Relaxed structures: In2Ge2O7

Hydrostatic pressure was applied to In2Ge2O7. The atoms and the lattice relaxed at each pressure.

In2Ge2O7 (C2/m), at 1.5 GPa, relaxed in r2SCAN (VASP):
{"group": "C2/m", "cell": {"a": 6.69, "b": 8.795, "c": 4.939, "beta": 102.26}, "sites": [["Ge", "4i", 0.235, 0, 0.4082], ["In", "4g", 0, 0.3063, 0], ["O", "2c", 0, 0, 0.5], ["O", "4i", 0.0904, 0.5, 0.2722], ["O", "8j", 0.2407, 0.1663, 0.2132]]}

In2Ge2O7 (C2/m), at 1.5 GPa, relaxed in PBEsol (GPAW):
{"group": "C2/m", "cell": {"a": 6.611, "b": 8.852, "c": 4.966, "beta": 101.66}, "sites": [["Ge", "4i", 0.241, 0, 0.4057], ["In", "4g", 0, 0.306, 0], ["O", "2c", 0, 0, 0.5], ["O", "4i", 0.0822, 0.5, 0.2719], ["O", "8j", 0.2419, 0.1692, 0.2132]]}

In2Ge2O7 (C2/m), at 3 GPa, relaxed in r2SCAN (VASP):
{"group": "C2/m", "cell": {"a": 6.674, "b": 8.747, "c": 4.924, "beta": 102.06}, "sites": [["Ge", "4i", 0.2359, 0, 0.4094], ["In", "4g", 0, 0.3054, 0], ["O", "2c", 0, 0, 0.5], ["O", "4i", 0.09, 0.5, 0.2713], ["O", "8j", 0.2415, 0.1672, 0.2148]]}

In2Ge2O7 (C2/m), at 3 GPa, relaxed in PBEsol (GPAW):
{"group": "C2/m", "cell": {"a": 6.599, "b": 8.797, "c": 4.95, "beta": 101.46}, "sites": [["Ge", "4i", 0.242, 0, 0.4071], ["In", "4g", 0, 0.305, 0], ["O", "2c", 0, 0, 0.5], ["O", "4i", 0.0819, 0.5, 0.2708], ["O", "8j", 0.2428, 0.1703, 0.2153]]}

In2Ge2O7 (C2/m), at 6 GPa, relaxed in r2SCAN (VASP):
{"group": "C2/m", "cell": {"a": 6.647, "b": 8.655, "c": 4.895, "beta": 101.67}, "sites": [["Ge", "4i", 0.2377, 0, 0.4117], ["In", "4g", 0, 0.3036, 0], ["O", "2c", 0, 0, 0.5], ["O", "4i", 0.0894, 0.5, 0.2695], ["O", "8j", 0.2432, 0.169, 0.2181]]}

In2Ge2O7 (C2/m), at 6 GPa, relaxed in PBEsol (GPAW):
{"group": "C2/m", "cell": {"a": 6.576, "b": 8.683, "c": 4.92, "beta": 100.97}, "sites": [["Ge", "4i", 0.2441, 0, 0.4101], ["In", "4g", 0, 0.3027, 0], ["O", "2c", 0, 0, 0.5], ["O", "4i", 0.0812, 0.5, 0.2686], ["O", "8j", 0.2448, 0.1727, 0.2198]]}
